Relaxed structures: Ge7Si3

One point defect at a time was put into Ge7Si3: Si vacancy (site 1 of 3); Si vacancy (site 3 of 3); Ge vacancy (site 3 of 7). The perfect cell has 30 atoms. Its lattice was held, and the atoms relaxed.

Ge7Si3 (R3m), relaxed in PBEsol (GPAW):
{"group": "R3m", "cell": {"a": 3.967, "c": 48.53}, "sites": [["Ge", "3a", 0, 0, 0.2011], ["Ge", "3a", 0, 0, 0.2518], ["Ge", "3a", 0, 0, 0.3984], ["Ge", "3a", 0, 0, 0.4492], ["Ge", "3a", 0, 0, 0.7998], ["Ge", "3a", 0, 0, 0.8504], ["Ge", "3a", 0, 0, 0.9993], ["Si", "3a", 0, 0, 0.0489], ["Si", "3a", 0, 0, 0.6013], ["Si", "3a", 0, 0, 0.6497]]}

A neutral Si vacancy (site 1 of 3) in Ge7Si3 (R3m), 30-atom cell, relaxed in PBEsol (GPAW):
29
Lattice="-5.9499 -3.4352 0 -5.9499 3.4352 0 1.9833 -1.1451 -16.1766" pbc="T T T"
Ge -1.789 -1.257 -15.915
Ge -5.944 -0.916 -15.92
Ge -4.162 2.171 -15.92
Si -7.931 -2.287 -15.355
Si -3.968 -2.294 -15.355
Si -5.951 1.146 -13.682
Si -7.932 -2.289 -13.028
Si -3.967 -2.291 -13.028
Ge -0.001 -0.11 -12.384
Ge -7.839 0.056 -12.384
Ge -4.059 0.054 -12.386
Ge -7.893 0.027 -9.87
Ge -4.002 0.021 -9.87
Ge -0.004 -0.049 -9.87
Ge -5.95 -1.168 -8.97
Ge -9.896 -1.134 -8.97
Ge -2.004 -1.133 -8.948
Ge -5.95 -1.158 -6.475
Ge -9.906 -1.139 -6.475
Ge -1.995 -1.139 -6.44
Ge -5.938 1.138 -5.581
Ge -7.934 -2.275 -5.55
Ge -3.98 -2.297 -5.55
Ge -5.936 1.137 -3.061
Ge -7.934 -2.275 -3.042
Ge -3.98 -2.297 -3.042
Si -7.931 0.047 -2.207
Si -3.931 -0.021 -2.204
Si -0.039 -0.025 -2.207

A neutral Si vacancy (site 3 of 3) in Ge7Si3 (R3m), 30-atom cell, relaxed in PBEsol (GPAW):
29
Lattice="-5.9499 -3.4352 0 -5.9499 3.4352 0 1.9833 -1.1451 -16.1766" pbc="T T T"
Si -3.932 -2.268 -15.465
Si -1.986 1.104 -15.465
Si -5.986 1.166 -15.467
Si -3.94 -2.273 -13.087
Si -1.985 1.113 -13.087
Si -5.974 1.159 -13.088
Ge -5.936 -3.428 -12.274
Ge -7.933 -0.016 -12.274
Ge -3.981 0.008 -12.26
Ge -5.941 -3.43 -9.783
Ge -7.933 -0.01 -9.783
Ge -3.975 0.005 -9.76
Ge -1.974 -1.15 -8.898
Ge -9.917 -1.135 -8.873
Ge -5.959 -1.15 -8.873
Ge -5.949 -1.144 -6.388
Ge -1.983 -1.145 -6.405
Ge -3.967 2.289 -6.388
Ge -3.965 -2.263 -5.481
Ge -5.931 1.134 -5.476
Ge -2.006 1.13 -5.481
Ge -3.96 -2.046 -2.976
Ge -5.743 1.025 -2.969
Ge -2.191 1.017 -2.976
Si -5.947 -3.431 -2.415
Si -7.935 -0.005 -2.415
Ge -3.969 0.001 -0.309
Ge -5.95 -3.434 -0.012
Ge -7.935 -0.001 -0.012

A neutral Ge vacancy (site 3 of 7) in Ge7Si3 (R3m), 30-atom cell, relaxed in PBEsol (GPAW):
29
Lattice="-5.9499 -3.4352 0 -5.9499 3.4352 0 1.9833 -1.1451 -16.1766" pbc="T T T"
Ge -5.956 -1.152 -16.097
Ge -1.97 -1.153 -16.112
Ge -9.913 -1.137 -16.097
Si -3.961 -2.268 -15.283
Si -5.928 1.132 -15.279
Si -1.999 1.129 -15.283
Si -3.955 -2.29 -12.905
Si -5.933 1.135 -12.897
Si -1.977 1.135 -12.905
Ge -5.939 -3.439 -12.13
Ge -7.924 -0.008 -12.13
Ge -3.95 -0.01 -12.032
Ge -5.953 -3.424 -9.65
Ge -7.944 -0.003 -9.65
Ge -5.615 -0.934 -9.104
Ge -2.341 -0.939 -9.133
Ge -3.982 1.895 -9.104
Ge -5.934 -1.128 -6.597
Ge -2.012 -1.128 -6.614
Ge -3.974 2.267 -6.597
Ge -3.97 -2.286 -5.683
Ge -1.989 1.146 -5.683
Ge -5.96 1.151 -5.674
Ge -7.924 -2.285 -3.19
Ge -3.966 -2.301 -3.19
Ge -5.962 1.152 -3.174
Si -5.951 -3.428 -2.355
Si -7.94 -0.003 -2.355
Si -3.962 -0.003 -2.383
